Relaxed structures: PdSn

Films of PdSn with (100) faces were cut to different thicknesses. Each has the bulk's composition, and bare surfaces. The in-plane lattice was held at the bulk's, and all atoms relaxed.

PdSn (Pnma), relaxed in PBE (VASP):
{"group": "Pnma", "cell": {"a": 6.219, "b": 3.993, "c": 6.432}, "sites": [["Pd", "4c", 0.0106, 0.25, 0.8119], ["Sn", "4c", 0.1906, 0.25, 0.405]]}

The (100) surface of PdSn (Pnma), 6.2 Å film, relaxed in PBE (VASP):
8
Lattice="3.9927 0 0 0 6.4328 0 0 0 18.4377" pbc="T T F"
Sn 2.995 4.442 6.54
Pd 2.995 0.731 7.764
Pd 0.998 5.256 8.11
Sn 0.998 2.437 8.334
Sn 2.995 5.654 10.104
Pd 2.995 2.039 10.327
Pd 0.998 3.947 10.674
Sn 0.998 1.226 11.898

The (100) surface of PdSn (Pnma), 9.3 Å film, relaxed in PBE (VASP):
12
Lattice="3.9927 0 0 0 6.4328 0 0 0 21.5238" pbc="T T F"
Sn 2.995 3.925 6.586
Pd 2.995 1.226 7.664
Pd 0.998 5.35 7.798
Sn 0.998 2.624 8.726
Sn 2.995 5.819 9.64
Pd 2.995 2.084 10.666
Pd 0.998 4.349 10.858
Sn 0.998 0.614 11.884
Sn 2.995 3.808 12.798
Pd 2.995 1.083 13.725
Pd 0.998 5.207 13.86
Sn 0.998 2.508 14.937

The (100) surface of PdSn (Pnma), 12.3 Å film, relaxed in PBE (VASP):
16
Lattice="3.9927 0 0 0 6.4328 0 0 0 24.6098" pbc="T T F"
Sn 2.995 3.958 6.532
Pd 2.995 1.219 7.701
Pd 0.998 5.386 7.727
Sn 0.998 2.634 8.728
Sn 2.995 5.722 9.575
Pd 2.995 1.976 10.672
Pd 0.998 4.311 10.896
Sn 0.998 0.525 11.865
Sn 2.995 3.741 12.745
Pd 2.995 1.095 13.714
Pd 0.998 5.192 13.937
Sn 0.998 2.506 15.035
Sn 2.995 5.851 15.881
Pd 2.995 2.17 16.882
Pd 0.998 4.435 16.909
Sn 0.998 0.741 18.078
